Computed properties of Na3HfF8 (Cmcm)

This crystal was built from Na3ZrF8 (Cmcm; itself made from Na3TiF8 by substitution) by replacing Zr by Hf.

PBE: plane-wave DFT (GPAW), gave the structure
SevenNet-l3i5+D3(BJ): machine-learned potential, relaxed for itself

Computing times, on virtual CPUs of a shared server
Method | k-points | One run
PBE (GPAW) | 3×3×3 | 3.5 min on 4 CPUs
mBJ (VASP) | 3×3×3 | not given
SevenNet-l3i5+D3(BJ) | n/a | 1.9 s on 1 CPU
One run is the wall time to compute the 24-atom cell from scratch, at fixed geometry with those k-points, plus any analysis of its bands, orbitals and charges, which differs between methods.

Orthorhombic, Cmcm (No. 63), with a = 7.534 Å, b = 14.467 Å, c = 7.126 Å
F 8g (0.197, 0.4492, 1/4), 8g (0.191, 0.2563, 1/4), 8f (0, 0.6366, 0.034), 8f (0, 0.0559, 0.089)
Na 4c (0, 0.0835, 3/4), 8g (0.272, 0.1067, 1/4)
Hf 4c (0, 0.3529, 1/4)

Na has 6 F at 2.25 to 2.46 Å; Hf has 6 F at 2.00 to 2.03 Å.

Property | PBE | SevenNet-l3i5+D3(BJ)
Formation energy (eV/atom) | −2.940 | −3.062
Volume per atom (Å³) | 16.18 | 15.26
Bulk modulus (GPa) | n/a | 29

It has no band gap in PBE.

At 0 K, SevenNet-l3i5+D3(BJ) finds no imaginary vibration at the zone centre.